Relaxed structures: Hf2N2Se

In Hf2N2Se, one N atom in 16 was replaced by Si, P or Ge. All runs used one cell of 40 atoms, in which the atoms and the lattice relaxed.

Hf2N2Se (P63/mmc), relaxed in HSE06:
{"group": "P6_3/mmc", "cell": {"a": 3.615, "c": 13.167}, "sites": [["Hf", "4f", "1/3", "2/3", 0.598], ["N", "4f", "1/3", "2/3", 0.066], ["Se", "2b", 0, 0, 0.25]]}

Si substituting for N in Hf2N2Se (P63/mmc), 1 in 16, spin-polarized, relaxed in HSE06:
{"group": "P3m1", "cell": {"a": 7.346, "c": 13.172}, "sites": [["Hf", "1a", 0, 0, 0.0973], ["Hf", "1a", 0, 0, 0.3984], ["Hf", "1c", "2/3", "1/3", 0.5936], ["Hf", "1c", "2/3", "1/3", 0.9035], ["Hf", "3d", 0.0007, 0.5004, 0.0966], ["Hf", "3d", 0.1657, 0.3314, 0.9042], ["Hf", "3d", 0.1905, 0.3809, 0.5937], ["Hf", "3d", 0.5016, 0.0031, 0.398], ["N", "1a", 0, 0, 0.9355], ["N", "1c", "2/3", "1/3", 0.0669], ["N", "1c", "2/3", "1/3", 0.4283], ["N", "3d", 0.0032, 0.5016, 0.9354], ["N", "3d", 0.1661, 0.3322, 0.0667], ["N", "3d", 0.1678, 0.3355, 0.4316], ["N", "3d", 0.506, 0.0119, 0.5605], ["Se", "1b", "1/3", "2/3", 0.248], ["Se", "1b", "1/3", "2/3", 0.7536], ["Se", "3d", 0.332, 0.166, 0.2491], ["Se", "3d", 0.3389, 0.1694, 0.7538], ["Si", "1a", 0, 0, 0.6063]]}

Si substituting for N in Hf2N2Se (P63/mmc), 1 in 16, spin-polarized, relaxed in PBEsol (doubtful):
{"group": "P3m1", "cell": {"a": 7.31, "c": 13.041}, "sites": [["Hf", "1a", 0, 0, 0.098], ["Hf", "1a", 0, 0, 0.4015], ["Hf", "1c", "2/3", "1/3", 0.593], ["Hf", "1c", "2/3", "1/3", 0.9055], ["Hf", "3d", 0.0006, 0.5003, 0.0979], ["Hf", "3d", 0.166, 0.332, 0.9045], ["Hf", "3d", 0.1919, 0.3838, 0.5934], ["Hf", "3d", 0.5014, 0.0028, 0.3973], ["N", "1a", 0, 0, 0.934], ["N", "1c", "2/3", "1/3", 0.0683], ["N", "1c", "2/3", "1/3", 0.4264], ["N", "3d", 0.001, 0.5005, 0.9343], ["N", "3d", 0.1666, 0.3331, 0.0674], ["N", "3d", 0.1668, 0.3337, 0.431], ["N", "3d", 0.5069, 0.0137, 0.5604], ["Se", "1b", "1/3", "2/3", 0.2488], ["Se", "1b", "1/3", "2/3", 0.7554], ["Se", "3d", 0.3305, 0.1653, 0.2487], ["Se", "3d", 0.3354, 0.1677, 0.7505], ["Si", "1a", 0, 0, 0.6135]]}

Si substituting for N in Hf2N2Se (P63/mmc), 1 in 16, spin-polarized, relaxed in r2SCAN:
{"group": "P3m1", "cell": {"a": 7.347, "c": 13.186}, "sites": [["Hf", "1a", 0, 0, 0.0974], ["Hf", "1a", 0, 0, 0.3986], ["Hf", "1c", "2/3", "1/3", 0.5937], ["Hf", "1c", "2/3", "1/3", 0.9038], ["Hf", "3d", 0.0007, 0.5004, 0.0968], ["Hf", "3d", 0.1658, 0.3315, 0.9042], ["Hf", "3d", 0.1907, 0.3814, 0.5936], ["Hf", "3d", 0.5016, 0.0032, 0.3979], ["N", "1a", 0, 0, 0.9355], ["N", "1c", "2/3", "1/3", 0.0669], ["N", "1c", "2/3", "1/3", 0.4283], ["N", "3d", 0.003, 0.5015, 0.9355], ["N", "3d", 0.1661, 0.3322, 0.0666], ["N", "3d", 0.1679, 0.3358, 0.4315], ["N", "3d", 0.5062, 0.0125, 0.5605], ["Se", "1b", "1/3", "2/3", 0.2479], ["Se", "1b", "1/3", "2/3", 0.7539], ["Se", "3d", 0.332, 0.166, 0.249], ["Se", "3d", 0.3388, 0.1694, 0.7538], ["Si", "1a", 0, 0, 0.6056]]}

P substituting for N in Hf2N2Se (P63/mmc), 1 in 16, relaxed in HSE06:
{"group": "P3m1", "cell": {"a": 7.326, "c": 13.203}, "sites": [["Hf", "1a", 0, 0, 0.0971], ["Hf", "1a", 0, 0, 0.3911], ["Hf", "1c", "2/3", "1/3", 0.5962], ["Hf", "1c", "2/3", "1/3", 0.9021], ["Hf", "3d", 0.0009, 0.5004, 0.0964], ["Hf", "3d", 0.1654, 0.3307, 0.9042], ["Hf", "3d", 0.1849, 0.3698, 0.5989], ["Hf", "3d", 0.5002, 0.0004, 0.4], ["N", "1a", 0, 0, 0.9355], ["N", "1c", "2/3", "1/3", 0.066], ["N", "1c", "2/3", "1/3", 0.4329], ["N", "3d", 0.0044, 0.5022, 0.9351], ["N", "3d", 0.1656, 0.3312, 0.0665], ["N", "3d", 0.1699, 0.3397, 0.4316], ["N", "3d", 0.5025, 0.0051, 0.5639], ["P", "1a", 0, 0, 0.5795], ["Se", "1b", "1/3", "2/3", 0.2463], ["Se", "1b", "1/3", "2/3", 0.7518], ["Se", "3d", 0.3352, 0.1676, 0.2492], ["Se", "3d", 0.3405, 0.1702, 0.7546]]}

P substituting for N in Hf2N2Se (P63/mmc), 1 in 16, relaxed in PBEsol:
{"group": "P3m1", "cell": {"a": 7.285, "c": 13.098}, "sites": [["Hf", "1a", 0, 0, 0.0979], ["Hf", "1a", 0, 0, 0.3916], ["Hf", "1c", "2/3", "1/3", 0.5969], ["Hf", "1c", "2/3", "1/3", 0.9019], ["Hf", "3d", 0.0008, 0.5004, 0.097], ["Hf", "3d", 0.1654, 0.3307, 0.9037], ["Hf", "3d", 0.1855, 0.3711, 0.5992], ["Hf", "3d", 0.5005, 0.0009, 0.3994], ["N", "1a", 0, 0, 0.9349], ["N", "1c", "2/3", "1/3", 0.0668], ["N", "1c", "2/3", "1/3", 0.4318], ["N", "3d", 0.0039, 0.5019, 0.9344], ["N", "3d", 0.1658, 0.3315, 0.0671], ["N", "3d", 0.1694, 0.3388, 0.4311], ["N", "3d", 0.5033, 0.0067, 0.564], ["P", "1a", 0, 0, 0.5817], ["Se", "1b", "1/3", "2/3", 0.2468], ["Se", "1b", "1/3", "2/3", 0.7531], ["Se", "3d", 0.3351, 0.1675, 0.249], ["Se", "3d", 0.3404, 0.1702, 0.7539]]}

P substituting for N in Hf2N2Se (P63/mmc), 1 in 16, relaxed in r2SCAN:
{"group": "P3m1", "cell": {"a": 7.328, "c": 13.217}, "sites": [["Hf", "1a", 0, 0, 0.0971], ["Hf", "1a", 0, 0, 0.3908], ["Hf", "1c", "2/3", "1/3", 0.5963], ["Hf", "1c", "2/3", "1/3", 0.9022], ["Hf", "3d", 0.0009, 0.5004, 0.0966], ["Hf", "3d", 0.1654, 0.3308, 0.9042], ["Hf", "3d", 0.1849, 0.3698, 0.5989], ["Hf", "3d", 0.5003, 0.0006, 0.3999], ["N", "1a", 0, 0, 0.9356], ["N", "1c", "2/3", "1/3", 0.0661], ["N", "1c", "2/3", "1/3", 0.4328], ["N", "3d", 0.0043, 0.5022, 0.9353], ["N", "3d", 0.1656, 0.3312, 0.0665], ["N", "3d", 0.17, 0.34, 0.4314], ["N", "3d", 0.5028, 0.0055, 0.5639], ["P", "1a", 0, 0, 0.5789], ["Se", "1b", "1/3", "2/3", 0.2462], ["Se", "1b", "1/3", "2/3", 0.7518], ["Se", "3d", 0.3351, 0.1675, 0.2492], ["Se", "3d", 0.3404, 0.1702, 0.7548]]}

Ge substituting for N in Hf2N2Se (P63/mmc), 1 in 16, spin-polarized, relaxed in HSE06:
{"group": "P3m1", "cell": {"a": 7.351, "c": 13.197}, "sites": [["Ge", "1a", 0, 0, 0.6002], ["Hf", "1a", 0, 0, 0.0968], ["Hf", "1a", 0, 0, 0.3937], ["Hf", "1c", "2/3", "1/3", 0.5941], ["Hf", "1c", "2/3", "1/3", 0.9036], ["Hf", "3d", 0.001, 0.5005, 0.0964], ["Hf", "3d", 0.1656, 0.3312, 0.9044], ["Hf", "3d", 0.1913, 0.3827, 0.5943], ["Hf", "3d", 0.5015, 0.003, 0.3983], ["N", "1a", 0, 0, 0.9357], ["N", "1c", "2/3", "1/3", 0.067], ["N", "1c", "2/3", "1/3", 0.429], ["N", "3d", 0.004, 0.502, 0.9359], ["N", "3d", 0.1659, 0.3317, 0.0669], ["N", "3d", 0.1679, 0.3357, 0.4315], ["N", "3d", 0.5057, 0.0115, 0.5608], ["Se", "1b", "1/3", "2/3", 0.248], ["Se", "1b", "1/3", "2/3", 0.7537], ["Se", "3d", 0.3331, 0.1665, 0.2491], ["Se", "3d", 0.3407, 0.1703, 0.7552]]}

Ge substituting for N in Hf2N2Se (P63/mmc), 1 in 16, spin-polarized, relaxed in PBEsol (doubtful):
{"group": "P3m1", "cell": {"a": 7.313, "c": 13.069}, "sites": [["Ge", "1a", 0, 0, 0.6037], ["Hf", "1a", 0, 0, 0.0976], ["Hf", "1a", 0, 0, 0.3953], ["Hf", "1c", "2/3", "1/3", 0.5943], ["Hf", "1c", "2/3", "1/3", 0.9046], ["Hf", "3d", 0.0008, 0.5004, 0.0973], ["Hf", "3d", 0.1658, 0.3316, 0.9042], ["Hf", "3d", 0.1924, 0.3847, 0.5946], ["Hf", "3d", 0.5014, 0.0027, 0.3979], ["N", "1a", 0, 0, 0.9345], ["N", "1c", "2/3", "1/3", 0.0681], ["N", "1c", "2/3", "1/3", 0.4276], ["N", "3d", 0.0024, 0.5012, 0.9347], ["N", "3d", 0.1663, 0.3325, 0.0675], ["N", "3d", 0.1669, 0.3338, 0.431], ["N", "3d", 0.5064, 0.0129, 0.561], ["Se", "1b", "1/3", "2/3", 0.2488], ["Se", "1b", "1/3", "2/3", 0.7554], ["Se", "3d", 0.3323, 0.1662, 0.2486], ["Se", "3d", 0.3391, 0.1695, 0.7531]]}

Ge substituting for N in Hf2N2Se (P63/mmc), 1 in 16, spin-polarized, relaxed in r2SCAN:
{"group": "P3m1", "cell": {"a": 7.351, "c": 13.209}, "sites": [["Ge", "1a", 0, 0, 0.5984], ["Hf", "1a", 0, 0, 0.0969], ["Hf", "1a", 0, 0, 0.3935], ["Hf", "1c", "2/3", "1/3", 0.5944], ["Hf", "1c", "2/3", "1/3", 0.9037], ["Hf", "3d", 0.001, 0.5005, 0.0965], ["Hf", "3d", 0.1656, 0.3312, 0.9044], ["Hf", "3d", 0.1913, 0.3827, 0.5945], ["Hf", "3d", 0.5015, 0.003, 0.3984], ["N", "1a", 0, 0, 0.9357], ["N", "1c", "2/3", "1/3", 0.067], ["N", "1c", "2/3", "1/3", 0.4291], ["N", "3d", 0.0038, 0.5019, 0.9359], ["N", "3d", 0.1659, 0.3318, 0.0668], ["N", "3d", 0.168, 0.336, 0.4314], ["N", "3d", 0.5059, 0.0118, 0.5609], ["Se", "1b", "1/3", "2/3", 0.2479], ["Se", "1b", "1/3", "2/3", 0.7539], ["Se", "3d", 0.3331, 0.1666, 0.249], ["Se", "3d", 0.3405, 0.1703, 0.7554]]}
